Relaxed structures: Ru4Au5

In Ru4Au5, a fraction x of the Au atoms was replaced by Co. Every composition used one cell of 9 atoms with 5 of these sites, and the atoms and the lattice relaxed.

Ru4Au5 (I4/mmm), relaxed in PBEsol:
{"group": "I4/mmm", "cell": {"a": 8.471, "c": 3.869}, "sites": [["Au", "2a", 0, 0, 0], ["Au", "8h", 0.1695, 0.1695, 0.5], ["Ru", "8i", 0, 0.3527, 0]]}

Ru4Au5 (I4/mmm), relaxed in HSEsol:
{"group": "I4/mmm", "cell": {"a": 8.493, "c": 3.805}, "sites": [["Au", "2a", 0, 0, 0], ["Au", "8h", 0.1695, 0.1695, 0.5], ["Ru", "8i", 0, 0.3552, 0]]}

Ru4CoAu4 (I4/mmm), spin-polarized, relaxed in HSEsol (doubtful):
{"group": "I4/mmm", "cell": {"a": 8.391, "c": 3.813}, "sites": [["Au", "8h", 0.165, 0.165, 0.5], ["Co", "2a", 0, 0, 0], ["Ru", "8i", 0, 0.3508, 0]]}

Ru4CoAu4 (I4/mmm), spin-polarized, relaxed in HSE06 (doubtful):
{"group": "I4/mmm", "cell": {"a": 8.485, "c": 3.886}, "sites": [["Au", "8h", 0.165, 0.165, 0.5], ["Co", "2a", 0, 0, 0], ["Ru", "8i", 0, 0.3526, 0]]}

Ru4Co3Au2 (Fmm2), spin-polarized, not the ground state, relaxed in HSEsol (doubtful):
{"group": "Fmm2", "cell": {"a": 3.935, "b": 11.594, "c": 10.872}, "sites": [["Au", "4a", 0, 0, 0.6722], ["Au", "4a", 0, 0, 0.9956], ["Co", "4a", 0, 0, 0.3322], ["Co", "8c", 0, 0.1636, 0.4975], ["Ru", "8c", 0, 0.1776, 0.1659], ["Ru", "8c", 0, 0.1782, 0.8366]]}

Ru4Co4Au (I4/mmm), relaxed in HSEsol:
{"group": "I4/mmm", "cell": {"a": 7.785, "c": 3.576}, "sites": [["Au", "2a", 0, 0, 0], ["Co", "8h", 0.1778, 0.1778, 0.5], ["Ru", "8i", 0, 0.3385, 0]]}

Ru4Co4Au (I4/mmm), relaxed in HSE06:
{"group": "I4/mmm", "cell": {"a": 7.85, "c": 3.606}, "sites": [["Au", "2a", 0, 0, 0], ["Co", "8h", 0.1781, 0.1781, 0.5], ["Ru", "8i", 0, 0.3389, 0]]}

Ru4Co5 (I4/mmm), spin-polarized, relaxed in PBEsol:
{"group": "I4/mmm", "cell": {"a": 7.588, "c": 3.607}, "sites": [["Co", "2a", 0, 0, 0], ["Co", "8h", 0.1659, 0.1659, 0.5], ["Ru", "8i", 0, 0.3278, 0]]}

Ru4Co5 (I4/mmm), spin-polarized, relaxed in HSEsol (doubtful):
{"group": "I4/mmm", "cell": {"a": 7.704, "c": 3.713}, "sites": [["Co", "2a", 0, 0, 0], ["Co", "8h", 0.1647, 0.1647, 0.5], ["Ru", "8i", 0, 0.3337, 0]]}
